Relaxed structures: HfTiSi4

One point defect at a time was put into HfTiSi4: Si vacancy (10-fold site); Ti-on-Si antisite (10-fold site); Si-on-Ti antisite. The perfect cell has 36 atoms. Its lattice was held, and the atoms relaxed.

A neutral Si vacancy (10-fold site) in HfTiSi4 (F222), 36-atom cell, relaxed in PBEsol (VASP):
35
Lattice="0 8.3603 0 7.3321 0 4.3551 7.3321 0 -4.3551" pbc="T T T"
Hf 6.145 2.052 -2.183
Hf 10.963 2.052 -2.172
Si 3.673 3.442 -2.168
Si 8.554 3.451 -2.178
Si 6.116 4.912 -2.178
Si 10.992 4.912 -2.177
Hf 8.554 6.318 -2.178
Si 6.141 7.629 -2.175
Si 10.967 7.629 -2.18
Ti 2.443 0.023 -0.015
Ti 7.333 0.023 0.015
Si 4.888 1.323 0
Si 9.783 1.3 0.046
Si 2.414 2.827 0.023
Si 7.363 2.827 -0.023
Si 12.22 2.851 0
Ti 4.888 4.168 0
Ti 9.78 4.168 -0.001
Ti 14.66 4.168 0.001
Si 2.448 5.491 0.003
Si 7.328 5.491 -0.003
Si 12.22 5.489 0
Si 4.888 7.039 0
Si 0.013 7.074 0.007
Si 9.763 7.074 -0.007
Ti 12.22 8.342 0
Si 6.113 0.754 2.178
Si 10.995 0.754 2.177
Hf 8.554 2.107 2.178
Si 6.103 3.442 2.168
Si 8.554 4.935 2.178
Hf 6.107 6.283 2.182
Hf 11.002 6.283 2.173
Si 8.554 7.623 2.178
Si 7.325 1.3 4.309

A neutral Ti-on-Si antisite (10-fold site) in HfTiSi4 (F222), 36-atom cell, relaxed in PBEsol (VASP):
36
Lattice="0 8.3603 0 7.3321 0 4.3551 7.3321 0 -4.3551" pbc="T T T"
Ti 7.334 4.22 -4.353
Si 7.389 7.097 -4.307
Ti 8.554 0.561 -2.178
Hf 6.08 2.103 -2.184
Si 8.554 3.31 -2.178
Si 6.071 4.925 -2.175
Hf 8.554 6.09 -2.178
Si 6.157 7.646 -2.147
Ti 2.481 0.003 -0.082
Si 4.888 1.293 0
Si 9.757 1.374 0.014
Si 2.434 2.812 0.015
Si 7.342 2.812 -0.015
Si 12.22 2.87 0
Ti 4.888 4.155 0
Ti 9.774 4.22 -0.002
Si 2.48 5.483 -0.038
Si 7.296 5.483 0.038
Si 12.22 5.493 0
Si 4.888 7.034 0
Si 9.719 7.097 -0.048
Ti 12.22 8.345 0
Ti 7.295 0.003 0.082
Si 10.996 0.774 2.138
Hf 11.001 6.315 2.145
Si 3.619 7.646 2.147
Si 6.113 0.774 2.218
Hf 3.696 2.103 2.184
Hf 8.554 2.132 2.178
Si 6.112 3.455 2.185
Si 10.997 3.455 2.17
Si 3.705 4.925 2.175
Si 8.554 4.954 2.178
Hf 6.107 6.315 2.21
Si 8.554 7.652 2.178
Si 7.351 1.374 4.341

A neutral Si-on-Ti antisite in HfTiSi4 (F222), 36-atom cell, relaxed in PBEsol (VASP):
{"group": "C222", "cell": {"a": 8.71, "b": 14.664, "c": 8.36}, "sites": [["Hf", "4k", 0.25, 0.25, 0.2509], ["Hf", "8l", 0.2477, 0.0824, 0.7481], ["Si", "2d", 0, 0, 0.5], ["Si", "4i", 0, 0, 0.1443], ["Si", "4j", 0, 0.5, 0.3452], ["Si", "4k", 0.25, 0.25, 0.587], ["Si", "4k", 0.25, 0.25, 0.9091], ["Si", "8l", 0.0018, 0.3342, 0.8412], ["Si", "8l", 0.0033, 0.1732, 0.664], ["Si", "8l", 0.2464, 0.4162, 0.4093], ["Si", "8l", 0.2498, 0.4168, 0.0909], ["Ti", "2b", 0, 0.5, 0], ["Ti", "4g", 0, 0.1662, 0], ["Ti", "4h", 0, 0.3331, 0.5]]}
